Relaxed structures: Cd4SSeTe2

A uniaxial stress strained Cd4SSeTe2 along [010]. Positive strain is tensile. Indices refer to the conventional cell of the ordered crystal (Pm). On the hexagonal axes of the simpler crystal in which S and Se aren't told apart, [010] is of the type <11-20>. The atoms and the rest of the lattice relaxed, so that the only stress is the imposed one.

Cd4SSeTe2 (Pm), relaxed in PBE (GPAW):
{"group": "Pm", "cell": {"a": 7.318, "b": 4.47, "c": 7.741, "beta": 90.02}, "sites": [["Cd", "1a", 0.5293, 0, 0.3338], ["Cd", "1a", 0.9806, 0, 0.0091], ["Cd", "1b", 0.5123, 0.5, 0.8327], ["Cd", "1b", 0.982, 0.5, 0.4912], ["S", "1a", 0.8797, 0, 0.3346], ["Se", "1b", 0.8773, 0.5, 0.832], ["Te", "1a", 0.3703, 0, 0.0038], ["Te", "1b", 0.3726, 0.5, 0.4961]]}

Cd4SSeTe2 (Pm), -0.5% uniaxial strain along [010], relaxed in PBE (GPAW):
{"group": "Pm", "cell": {"a": 7.326, "b": 4.447, "c": 7.759, "beta": 90.02}, "sites": [["Cd", "1a", 0.5295, 0, 0.666], ["Cd", "1a", 0.9808, 0, 0.9914], ["Cd", "1b", 0.5126, 0.5, 0.1671], ["Cd", "1b", 0.9822, 0.5, 0.5093], ["S", "1a", 0.8794, 0, 0.6665], ["Se", "1b", 0.8771, 0.5, 0.1691], ["Te", "1a", 0.37, 0, 0.9949], ["Te", "1b", 0.3723, 0.5, 0.5025]]}

Cd4SSeTe2 (Pm), +0.5% uniaxial strain along [010], relaxed in PBE (GPAW):
{"group": "Pm", "cell": {"a": 7.311, "b": 4.492, "c": 7.724, "beta": 90.06}, "sites": [["Cd", "1a", 0.5291, 0, 0.3337], ["Cd", "1a", 0.9804, 0, 0.0095], ["Cd", "1b", 0.512, 0.5, 0.8325], ["Cd", "1b", 0.9818, 0.5, 0.4917], ["S", "1a", 0.8799, 0, 0.3357], ["Se", "1b", 0.8775, 0.5, 0.8332], ["Te", "1a", 0.3706, 0, 0.0024], ["Te", "1b", 0.3728, 0.5, 0.4947]]}

Cd4SSeTe2 (Pm), +1% uniaxial strain along [010], relaxed in PBE (GPAW):
{"group": "Pm", "cell": {"a": 7.303, "b": 4.514, "c": 7.707, "beta": 90.1}, "sites": [["Cd", "1a", 0.5289, 0, 0.3334], ["Cd", "1a", 0.9802, 0, 0.01], ["Cd", "1b", 0.5117, 0.5, 0.8323], ["Cd", "1b", 0.9815, 0.5, 0.4922], ["S", "1a", 0.8801, 0, 0.3368], ["Se", "1b", 0.8777, 0.5, 0.8343], ["Te", "1a", 0.3708, 0, 0.001], ["Te", "1b", 0.3731, 0.5, 0.4933]]}

Cd4SSeTe2 (Pm), +1% uniaxial strain along [010], other dimensions held, relaxed in PBE (GPAW):
{"group": "Pm", "cell": {"a": 7.318, "b": 4.514, "c": 7.741, "beta": 90.02}, "sites": [["Cd", "1a", 0.5287, 0, 0.3335], ["Cd", "1a", 0.9803, 0, 0.0096], ["Cd", "1b", 0.5117, 0.5, 0.8325], ["Cd", "1b", 0.9817, 0.5, 0.4918], ["S", "1a", 0.8798, 0, 0.336], ["Se", "1b", 0.8776, 0.5, 0.8336], ["Te", "1a", 0.371, 0, 0.0019], ["Te", "1b", 0.3733, 0.5, 0.4944]]}
